Relaxed structures: Al2InN3

Biaxial strain was applied to Al2InN3 in the (0001) plane. Positive strain is tensile. Indices refer to the conventional cell of the ordered crystal (P-3m1). The atoms and the rest of the lattice relaxed, so that the only stress is the imposed one.

Al2InN3 (P-3m1), -2% biaxial strain in the (0001) plane, relaxed in PBE (VASP):
{"group": "P-3m1", "cell": {"a": 2.967, "c": 7.564}, "sites": [["Al", "2d", "1/3", "2/3", 0.345], ["In", "1a", 0, 0, 0], ["N", "1b", 0, 0, 0.5], ["N", "2d", "1/3", "2/3", 0.8021]]}

Al2InN3 (P-3m1), -1% biaxial strain in the (0001) plane, relaxed in PBE (VASP):
{"group": "P-3m1", "cell": {"a": 2.997, "c": 7.541}, "sites": [["Al", "2d", "1/3", "2/3", 0.3448], ["In", "1a", 0, 0, 0], ["N", "1b", 0, 0, 0.5], ["N", "2d", "1/3", "2/3", 0.8025]]}

Al2InN3 (P-3m1), +1% biaxial strain in the (0001) plane, relaxed in PBE (VASP):
{"group": "P-3m1", "cell": {"a": 3.057, "c": 7.496}, "sites": [["Al", "2d", "1/3", "2/3", 0.3444], ["In", "1a", 0, 0, 0], ["N", "1b", 0, 0, 0.5], ["N", "2d", "1/3", "2/3", 0.8033]]}

Al2InN3 (P-3m1), +2% biaxial strain in the (0001) plane, relaxed in PBE (VASP):
{"group": "P-3m1", "cell": {"a": 3.088, "c": 7.475}, "sites": [["Al", "2d", "1/3", "2/3", 0.3442], ["In", "1a", 0, 0, 0], ["N", "1b", 0, 0, 0.5], ["N", "2d", "1/3", "2/3", 0.8036]]}

Al2InN3 (P-3m1), +2% biaxial strain in the (0001) plane, other dimensions held, relaxed in PBE (VASP):
{"group": "P-3m1", "cell": {"a": 3.088, "c": 7.519}, "sites": [["Al", "2d", "1/3", "2/3", 0.3442], ["In", "1a", 0, 0, 0], ["N", "1b", 0, 0, 0.5], ["N", "2d", "1/3", "2/3", 0.8036]]}
